Tetragonal Au6NiBi from first principles

This crystal was derived from Pd6NiBi (P4/mmm) by replacing Pd by Au.

Method
Structure relaxed by PBEsol in our DFT code. Relaxed separately: the hybrid HSE06 (our DFT code), the machine-learned potential PET-OMat-S and r2SCAN (our DFT code).

Computing times, on virtual CPUs of a shared AMD EPYC server
Method | k-points | One run
PBEsol (our DFT code) | 9×9×5 | 36 s on 1 CPU
r2SCAN (our DFT code) | 9×9×5 | 33 s on 1 CPU
OFR2 (VASP) | 9×9×5 | not given
HSE06 (our DFT code) | 7×7×4 | 45 s on 6 CPUs
HSE03 (our DFT code) | 7×7×4 | 42 s on 6 CPUs
PET-OMat-S | n/a | under 1 s on 1 CPU
PBEsol+DMFT (w2dynamics) | 8×8×4 | not given
One run is the wall time to compute the 8-atom cell from scratch, at fixed geometry with those k-points, plus any analysis of its bands, orbitals and charges, which differs between methods. DMFT's k-points and times are for primitive cells, which can have fewer atoms, and one run covers its bands and all the iterations of its loop.

A machine-learned potential finds that this structure, once disturbed, distorts and gains at least 22 meV per atom. The properties listed below are for a state with no moment on Ni. HSE06 tends to make a metal's bands too wide and its moments too large, so a GGA is often nearer to measurement. The density of states is a broadened average over interpolated bands, and can be 20% or more from the value at the Fermi level itself.

Properties
Property | PBEsol | HSE06 | PET-OMat-S | r2SCAN
Formation energy (eV/atom) | 0.090 | 0.111 | 0.073 | 0.125
Volume per atom (Å³) | 17.64 | 18.16 | 18.61 | 18.18
Bulk modulus (GPa) | 143 | 122 | 110 | 126
Density of states at E_F (states/eV per atom) | 0.39 | 0.28 | n/a | 0.38
Shear modulus (GPa) | 12 | 15 | 6 | 6
Debye temperature from elasticity (K) | 108 | 121 | 76 | 79
Highest phonon at Γ (cm⁻¹) | 160 | 154 | 146 | 152

It has no band gap in PBEsol. It has none in HSE06 or HSE03 either. Dynamical mean-field theory (PBEsol+DMFT in w2dynamics; U = 8.5 eV and J = 0.93 eV on Ni d) describes the paramagnet at 600 K. Such results depend on U and J. The paramagnet is a Fermi liquid. It has a mass enhancement of 1.7 and no large unscreened d moment.

Stability
At 0 K, PBEsol finds no imaginary vibration at the zone centre, though r2SCAN finds a vibration that is very soft or unstable. In PBEsol it is unstable against its elements.

Structure
The crystal is tetragonal, P4/mmm (No. 123), with a = 4.186 Å, c = 8.052 Å. Its sites are Ni 1a (0, 0, 0); Au 1c (1/2, 1/2, 0), 1d (1/2, 1/2, 1/2), 4i (0, 1/2, 0.223); Bi 1b (0, 0, 1/2).